Relaxed structures: TaW2MoS8

One point defect at a time was put into TaW2MoS8: S vacancy (site 4 of 8); Mo-on-W antisite (site 2 of 2). The perfect cell has 24 atoms. Its lattice was held, and the atoms relaxed.

A neutral S vacancy (site 4 of 8) in TaW2MoS8 (Cm), 24-atom cell, relaxed in r2SCAN+D3(BJ):
23
Lattice="0.0002 6.4191 0.0001 -1.157 -3.2095 5.444 12.571 -1.6043 -0.1744" pbc="T T T"
S 4.7 1.605 0.06
S 4.701 4.815 0.057
S 10.891 0.031 0.369
S 10.891 3.179 0.369
Ta 9.187 -1.604 1.01
Ta 9.146 1.605 1.122
W 2.803 1.605 1.538
W 2.806 4.815 1.538
S 1.105 -0.001 2.13
S 1.106 3.211 2.129
S 7.29 -1.605 2.54
S 4.12 0.001 2.768
S 4.12 3.208 2.768
S 10.275 -1.604 3.2
S 10.408 1.605 3.167
W 8.61 -3.312 3.676
W 8.61 0.103 3.675
Mo 2.227 0 4.275
Mo 2.226 3.21 4.275
S 0.525 -1.604 4.858
S 0.525 1.604 4.859
S 6.714 -3.227 5.168
S 6.714 0.018 5.169

A neutral S vacancy (site 4 of 8) in TaW2MoS8 (Cm), 24-atom cell, relaxed in rVV10 (doubtful: it relaxed to a cell whose proportions differ from the given one's by over 8%):
23
Lattice="0.0004 6.5094 0.0001 -1.1737 -3.2547 5.5207 12.665 -1.6265 -0.1951" pbc="T T T"
S 4.747 1.628 0.057
S 4.748 4.883 0.054
S 10.984 0.03 0.364
S 10.984 3.224 0.364
Ta 9.255 -1.627 1.005
Ta 9.217 1.627 1.112
W 2.822 1.628 1.556
W 2.825 4.883 1.556
S 1.099 0 2.156
S 1.1 3.256 2.155
S 7.326 -1.627 2.557
S 4.159 0.002 2.804
S 4.159 3.254 2.804
S 10.364 -1.627 3.225
S 10.479 1.627 3.197
W 8.668 -3.341 3.719
W 8.668 0.086 3.72
Mo 2.237 0.001 4.331
Mo 2.236 3.255 4.331
S 0.51 -1.626 4.922
S 0.51 1.628 4.922
S 6.742 -3.27 5.23
S 6.742 0.015 5.23

A neutral Mo-on-W antisite (site 2 of 2) in TaW2MoS8 (Cm), 24-atom cell, relaxed in r2SCAN+D3(BJ):
24
Lattice="0.0002 6.4191 0.0001 -1.157 -3.2095 5.444 12.571 -1.6043 -0.1744" pbc="T T T"
S 4.699 1.605 0.051
S 4.696 4.815 0.055
S 10.925 0 0.403
S 10.925 3.209 0.403
Ta 9.191 -1.605 0.981
Ta 9.192 1.604 0.981
Mo 2.807 1.605 1.539
W 2.806 4.815 1.546
S 1.108 -0.003 2.131
S 1.108 3.214 2.131
S 7.285 -1.605 2.517
S 7.285 1.605 2.517
S 4.119 -0.003 2.771
S 4.119 3.214 2.771
S 10.309 -1.605 3.16
S 10.309 1.605 3.16
W 8.605 -3.21 3.74
W 8.605 0 3.74
Mo 2.226 -0.005 4.271
Mo 2.226 3.216 4.271
S 0.526 -1.604 4.855
S 0.527 1.605 4.86
S 6.686 -3.209 5.192
S 6.686 0 5.192

A neutral Mo-on-W antisite (site 2 of 2) in TaW2MoS8 (Cm), 24-atom cell, relaxed in rVV10 (doubtful: it relaxed to a cell whose proportions differ from the given one's by over 8%):
24
Lattice="0.0004 6.5094 0.0001 -1.1737 -3.2547 5.5207 12.665 -1.6265 -0.1951" pbc="T T T"
S 4.746 1.628 0.048
S 4.743 4.883 0.052
S 11.017 0 0.394
S 11.017 3.254 0.394
Ta 9.258 -1.627 0.984
Ta 9.258 1.627 0.984
Mo 2.826 1.628 1.557
W 2.825 4.883 1.564
S 1.101 -0.002 2.157
S 1.101 3.259 2.157
S 7.321 -1.628 2.536
S 7.321 1.627 2.536
S 4.158 -0.002 2.807
S 4.158 3.259 2.807
S 10.396 -1.628 3.19
S 10.396 1.627 3.19
W 8.664 -3.255 3.775
W 8.665 0 3.775
Mo 2.236 -0.005 4.327
Mo 2.237 3.262 4.327
S 0.511 -1.626 4.92
S 0.512 1.629 4.924
S 6.718 -3.255 5.251
S 6.718 0 5.251
